Trigonal Li9P2N from first principles

This crystal was modelled from Li3N (P6/mmm) by replacing 66.7% of the N by P in an ordered pattern.

We optimised the atoms and lattice with plane-wave PBEsol in VASP, keeping the symmetry.

Computing times, on virtual CPUs of a shared Intel Xeon server
Method | k-points | One run
PBEsol (VASP) | 5×5×5 | 62 s on 1 CPU
One run is the wall time to compute the 12-atom cell from scratch, at fixed geometry with those k-points, plus any analysis of its bands, orbitals and charges, which differs between methods.

The formation energy's elemental references include orthorhombic P.

The crystal is trigonal, R-3m (No. 166, hexagonal axes), with a = 7.134 Å, c = 13.292 Å. Its sites are Li 6c (0, 0, 0.1432), 3b (0, 0, 1/2), 18f (0, 0.3135, 0); N 3a (0, 0, 0); P 6c (0, 0, 0.3228).

Property | PBEsol
Band gap (eV) | 0.94
Formation energy (eV/atom) | −0.488
Volume per atom (Å³) | 16.27
Mean static permittivity | 10.8
Bulk modulus (GPa) | 35
Harmonic-mean electron mass (m_e) | 0.372
Harmonic-mean hole mass (m_e) | 0.93
Long-wavelength refractive index | 2.39
Shear modulus (GPa) | 18

In PBEsol the gap is indirect; the valence edge is mainly P p and N p; the conduction edge is mainly Li p.

At 0 K, PBEsol finds it unstable, with imaginary vibration at the zone centre (down to 97i cm⁻¹).